Crystal record: TiAgAl2 (Fm-3m)

This crystal was derived from TiTaAl2 (I4/mmm; itself made from TiAl by substitution) by replacing Ta by Ag.

The geometry is from PBE (VASP, 450 eV cutoff) under symmetry constraints. Values from the machine-learned potential PET-OMat-S follow a separate relaxation.

Computing times, on virtual CPUs of a shared server
Method | k-points | One run
PBE (VASP) | 14×14×14 | 3.3 min on 1 CPU
PET-OMat-S | n/a | under 1 s on 1 CPU
One run is the wall time to compute the 4-atom cell from scratch, at fixed geometry with those k-points, plus any analysis of its bands, orbitals and charges, which differs between methods.

The cell's proportions changed by 45% as it relaxed. The plasma energy is the unscreened one, from the bands' slopes on the Fermi surface, which was sampled on a fine grid of its own, and not on the k-mesh. It is not the plasmon's energy, which is shifted by transitions between bands. Among metals that have been measured, Drude fits to optical data mostly come within 10% of such values for simple and noble metals. They are up to about 40% lower for transition metals and their compounds, and lower still for strongly correlated ones. Bulk TiAgAl2 was computed with parallel spins. At its relaxed geometry under PBE, the lower of two antiparallel starts ends within 15 meV per magnetic atom, so the true order is left open.

Property | Method and value
Formation energy (eV/atom) | PBE gives −0.074, PET-OMat-S gives −0.087
Spin moment per atom (μB) | PBE gives 0.18
Volume per atom (Å³) | PBE gives 16.46, PET-OMat-S gives 16.38
Drude plasma energy (mean over directions), in eV | PBE gives 3.75

It has no band gap in PBE, and the states at the Fermi level are mainly Ti d.

At 0 K, PET-OMat-S finds no imaginary vibration in a supercell of 32 atoms.

The crystal is cubic (Fm-3m). Its primitive cell in extended XYZ format, in Å:
4
Lattice="-2.2662 2.2662 3.2049 2.2662 -2.2662 3.2049 2.2662 2.2662 -3.2049" pbc="T T T"
Al 0 2.266 1.602
Al 2.266 0 1.602
Ti 0 0 0
Ag 0 0 3.205